Relaxed structures: MgZnO2

In MgZnO2, every Zn atom was replaced by Cu or Sn. Each began in the structure of MgZnO2, and the atoms and the lattice relaxed within its symmetry.

MgZnO2 (P-6m2), relaxed in PBE (SIESTA):
{"group": "P-6m2", "cell": {"a": 3.522, "c": 4.343}, "sites": [["Mg", "1a", 0, 0, 0], ["O", "1b", 0, 0, 0.5], ["O", "1c", "1/3", "2/3", 0], ["Zn", "1d", "1/3", "2/3", 0.5]]}

MgCuO2 (P-6m2), unstable to distortion according to a learned potential, relaxed in PBEsol (VASP):
{"group": "P-6m2", "cell": {"a": 3.49, "c": 4.095}, "sites": [["Cu", "1d", "1/3", "2/3", 0.5], ["Mg", "1a", 0, 0, 0], ["O", "1b", 0, 0, 0.5], ["O", "1c", "1/3", "2/3", 0]]}

MgCuO2 (P-6m2), unstable to distortion according to a learned potential, relaxed in PBE (SIESTA):
{"group": "P-6m2", "cell": {"a": 3.547, "c": 4.179}, "sites": [["Cu", "1d", "1/3", "2/3", 0.5], ["Mg", "1a", 0, 0, 0], ["O", "1b", 0, 0, 0.5], ["O", "1c", "1/3", "2/3", 0]]}

MgSnO2 (P-6m2), unstable to distortion according to a learned potential, relaxed in PBEsol (VASP):
{"group": "P-6m2", "cell": {"a": 3.875, "c": 4.733}, "sites": [["Mg", "1a", 0, 0, 0], ["O", "1b", 0, 0, 0.5], ["O", "1c", "1/3", "2/3", 0], ["Sn", "1d", "1/3", "2/3", 0.5]]}

MgSnO2 (P-6m2), unstable to distortion according to a learned potential, relaxed in PBE (SIESTA):
{"group": "P-6m2", "cell": {"a": 3.969, "c": 4.816}, "sites": [["Mg", "1a", 0, 0, 0], ["O", "1b", 0, 0, 0.5], ["O", "1c", "1/3", "2/3", 0], ["Sn", "1d", "1/3", "2/3", 0.5]]}

MgSnO2 (P-6m2), held on the lattice of MgZnO2, relaxed in PBEsol (VASP):
{"group": "P-6m2", "cell": {"a": 3.475, "c": 4.281}, "sites": [["Mg", "1a", 0, 0, 0], ["O", "1b", 0, 0, 0.5], ["O", "1c", "1/3", "2/3", 0], ["Sn", "1d", "1/3", "2/3", 0.5]]}

MgSnO2 (P-6m2), held on the lattice of MgZnO2, relaxed in PBE (SIESTA):
{"group": "P-6m2", "cell": {"a": 3.523, "c": 4.34}, "sites": [["Mg", "1a", 0, 0, 0], ["O", "1b", 0, 0, 0.5], ["O", "1c", "1/3", "2/3", 0], ["Sn", "1d", "1/3", "2/3", 0.5]]}
